Computed properties of Mg2La2Cu2Si3Ge (C2)

This crystal was derived from MgLaAgSi2 (I-4m2) by replacing 25% of the Si by Ge in an ordered pattern, then replacing Ag by Cu.

The geometry is from r2SCAN (our DFT code, 500 eV cutoff) under symmetry constraints. Values from PBEsol (our DFT code) and the machine-learned potential PET-MAD-S 1.6 follow a separate relaxation.

Computing times, on virtual CPUs of a shared AMD EPYC server
Method | k-points | One run
r2SCAN (our DFT code) | 6×5×6 | 2 min on 1 CPU
PBEsol (our DFT code) | 6×5×6 | 82 s on 1 CPU
r2SCAN+SOC (our DFT code) | 6×5×6 | 2.6 min on 2 CPUs
HSE06 (our DFT code) | 6×5×6 | 85 s on 6 CPUs
HISS (our DFT code) | 6×5×6 | 2 min on 6 CPUs
PET-MAD-S 1.6 | n/a | under 1 s on 1 CPU
One run is the wall time to compute the 10-atom cell from scratch, at fixed geometry with those k-points, plus any analysis of its bands, orbitals and charges, which differs between methods.

The density of states is a broadened average over interpolated bands, and can be 20% or more from the value at the Fermi level itself.

The crystal is monoclinic (C2). Its primitive cell in JSON:
{"lattice_angstrom": [[4.2391, 4.2767, 0.0], [4.2346, -4.2722, 0.0], [-2.1196, -2.1384, -5.335]], "species": ["Mg", "Mg", "Ge", "Si", "Si", "Si", "Cu", "Cu", "La", "La"], "fractional": [[0.4985, 0.7528, 0.4996], [0.0011, 0.2472, 0.4996], [0.1113, 0.5, 0.2225], [0.6116, 0.0, 0.2231], [0.3876, 0.0, 0.7751], [0.8816, 0.5, 0.7632], [0.9955, 0.7583, 0.5075], [0.5119, 0.2417, 0.5075], [0.0006, 0.0, 0.0012], [0.5004, 0.5, 0.0007]]}

Formation energy (eV/atom): r2SCAN gives −0.527, PBEsol gives −0.514, PET-MAD-S 1.6 gives −0.561
Volume per atom (Å³): r2SCAN gives 19.32, PBEsol gives 18.79, PET-MAD-S 1.6 gives 19.30
Bulk modulus (GPa): PBEsol gives 86, PET-MAD-S 1.6 gives 75
Density of states at E_F (states/eV per atom): r2SCAN gives 0.35, PBEsol gives 0.41

It has no band gap in r2SCAN. It has none in HSE06 or HISS either. VdW-DF2 in the program VASP disagrees on the volume per atom, giving 20.98 Å³.

At 0 K, r2SCAN finds no imaginary vibration at the zone centre.